Relaxed structures: Mg2Zn3Al

One point defect at a time was put into Mg2Zn3Al: Mg vacancy; Al-on-Zn antisite. The perfect cell has 24 atoms. Its lattice was held, and the atoms relaxed.

A neutral Mg vacancy in Mg2Zn3Al (R-3m), 24-atom cell, relaxed in r2SCAN (VASP):
{"group": "R3m", "cell": {"a": 10.41, "c": 12.753}, "sites": [["Al", "3a", 0, 0, 0.9989], ["Al", "9b", 0.0005, 0.5002, 0.0007], ["Mg", "3a", 0, 0, 0.6149], ["Mg", "9b", 0.0001, 0.5001, 0.3751], ["Mg", "9b", 0.1713, 0.3427, 0.9615], ["Zn", "9b", 0.0833, 0.1666, 0.1648], ["Zn", "9b", 0.1646, 0.0823, 0.8327], ["Zn", "18c", 0.0013, 0.2529, 0.5011]]}

A neutral Mg vacancy in Mg2Zn3Al (R-3m), 24-atom cell, relaxed in PBEsol (VASP):
{"group": "R3m", "cell": {"a": 10.402, "c": 12.764}, "sites": [["Al", "3a", 0, 0, 0.9992], ["Al", "9b", 0.0005, 0.5003, 0.0008], ["Mg", "3a", 0, 0, 0.6125], ["Mg", "9b", 0.0004, 0.5002, 0.3754], ["Mg", "9b", 0.1719, 0.3439, 0.9615], ["Zn", "9b", 0.0831, 0.1662, 0.1657], ["Zn", "9b", 0.1652, 0.0826, 0.833], ["Zn", "18c", 0.0007, 0.252, 0.5007]]}

A neutral Al-on-Zn antisite in Mg2Zn3Al (R-3m), 24-atom cell, relaxed in r2SCAN (VASP):
{"group": "C2/m", "cell": {"a": 10.412, "b": 10.41, "c": 7.362, "beta": 90.02}, "sites": [["Al", "2a", 0, 0, 0], ["Al", "4h", 0, 0.2492, 0.5], ["Al", "4i", 0.2467, 0.5, 0.001], ["Mg", "4i", 0.1243, 0.5, 0.6246], ["Mg", "4i", 0.1258, 0, 0.6248], ["Mg", "8j", 0.1253, 0.2498, 0.8746], ["Zn", "2b", 0, 0.5, 0], ["Zn", "4f", 0.25, 0.25, 0.5], ["Zn", "8j", 0.1233, 0.3752, 0.2518], ["Zn", "8j", 0.1271, 0.1256, 0.2503]]}

A neutral Al-on-Zn antisite in Mg2Zn3Al (R-3m), 24-atom cell, relaxed in PBEsol (VASP):
{"group": "C2/m", "cell": {"a": 10.415, "b": 10.402, "c": 7.36, "beta": 90.1}, "sites": [["Al", "2a", 0, 0, 0], ["Al", "4h", 0, 0.2497, 0.5], ["Al", "4i", 0.2467, 0.5, 0.0001], ["Mg", "4i", 0.1244, 0.5, 0.6242], ["Mg", "4i", 0.1262, 0, 0.624], ["Mg", "8j", 0.1252, 0.2502, 0.8746], ["Zn", "2b", 0, 0.5, 0], ["Zn", "4f", 0.25, 0.25, 0.5], ["Zn", "8j", 0.1242, 0.3751, 0.2511], ["Zn", "8j", 0.1266, 0.1257, 0.2508]]}
